Orthorhombic LuTiFe11 from first principles

The starting structure is that of DyTiCo11 (Imm2), with Co replaced by Fe, and Dy replaced by Lu.

Method
VASP relaxed the atoms and the lattice in PBE, with PBE PAW potentials (Ti_pv, Fe_pv, Lu_3), a 520 eV cutoff, Gaussian smearing of 0.1 eV and 6×6×6 k-points along the computed cell's own vectors. The spins are collinear and spin–orbit coupling is left out, so no moment has an orbital part. An atom's moment is the part within a sphere round it, so the atoms' moments needn't add up to the cell's. In a test, such moments on V to Ni lay typically 0.2 to 0.4 μB from measured ordered moments.

Computing times, on virtual CPUs of a shared Intel Xeon server
Method | k-points | Work | Runs | Total CPU time
PBE (VASP) | 6×6×6 | 1 cell of 13 atoms, relaxed | 6 | 51 h
A total includes any relaxation, mostly from another method's geometry, and further runs for band edges, spin states, other properties or references, whose cells and meshes can differ.

The PBE formation energy is against the pure elements, each relaxed by the same method, and has no fitted corrections. In a test on known compounds, such values lay typically 0.05 eV per atom from measured enthalpies, and over 0.18 in one case of ten. It doesn't show whether the crystal is stable against other compounds.

Results
Property | Method and value
Net spin moment of the 13-atom cell | PBE gives 21.10 μB
Formation energy | PBE gives −0.094 eV/atom
Volume | PBE gives 12.80 Å³ per atom

In PBE the state given has antiparallel spins that don't cancel, and no gap or one of under 0.1 eV. Its spins started with sizes of 3 μB on Fe. The crystal was first relaxed from a start with parallel spins, and one other pattern of signs was then tried at that geometry. That ended with much the same moments as the first. An order that wasn't tried may lie lower. The relaxation kept the symmetry of the atoms and their starting spins. Any distortions of under 0.02 Å were then averaged out.

Structure
The crystal is orthorhombic, Imm2 (No. 44), with a = 4.713 Å, b = 8.341 Å, c = 8.468 Å. These and the sites are of the conventional cell, and the computed one has 13 atoms.

Element | Site | Position | Spin moment in PBE (μB)
Ti | 2a | 0, 0, 0.6293 | −0.81
Fe | 2b | 1/2, 0, 0.2313 | 2.15
Fe | 2b | 0, 1/2, 0.2728 | 1.94
Fe | 4d | 0, 0.2911, 0.4999 | 2.26
Fe | 8e | 0.2493, 0.2493, 0.2515 | 1.80
Fe | 2a | 0, 0, 0.3534 | 2.13
Fe | 4d | 0, 0.3542, 0.0005 | 2.46
Lu | 2a | 0, 0, 0.0062 | −0.37